Relaxed structures: LiAlO2

One point defect at a time was put into LiAlO2: Li vacancy; Al vacancy; O interstitial. The perfect cell has 32 atoms. Its lattice was held, and the atoms relaxed.

A neutral O interstitial in LiAlO2 (P41212), 32-atom cell, relaxed in PBEsol:
33
Lattice="-5.1708 5.1708 0 -5.1708 -5.1708 0 5.1708 0 6.2576" pbc="T T T"
O -4.068 -0.76 0.098
O -4.211 4.176 0.063
O -3.592 1.752 1.429
O -3.173 -4.191 1.481
O -4.256 -3.143 1.478
Al -3.488 3.53 1.547
Al -3.526 -1.478 1.584
Li -6.579 1.684 1.573
Li -1.547 1.661 1.56
O -1.786 -1.576 1.72
O -6.889 -1.434 1.672
O 0.802 -1.157 3.002
O -4.307 -0.936 3.039
Al -6.082 -0.836 3.128
Al -0.944 -0.943 3.15
Li 0.959 0.872 3.159
Li -4.185 1.053 3.162
O -1.122 0.811 3.265
O -6.166 0.925 3.274
O -1.558 3.447 4.502
O -1.512 -1.72 4.621
Al -1.659 -3.486 4.703
Li -3.556 -1.643 4.664
Li 1.594 -1.636 4.701
Al -1.686 1.688 4.685
O 1.749 1.536 4.754
O -3.44 1.522 4.901
O -0.896 -4.207 6.108
O -0.792 1.158 6.099
Al -4.294 0.788 6.248
Al 0.958 0.999 6.223
Li -1.019 4.144 6.226
Li -0.947 -0.869 6.25
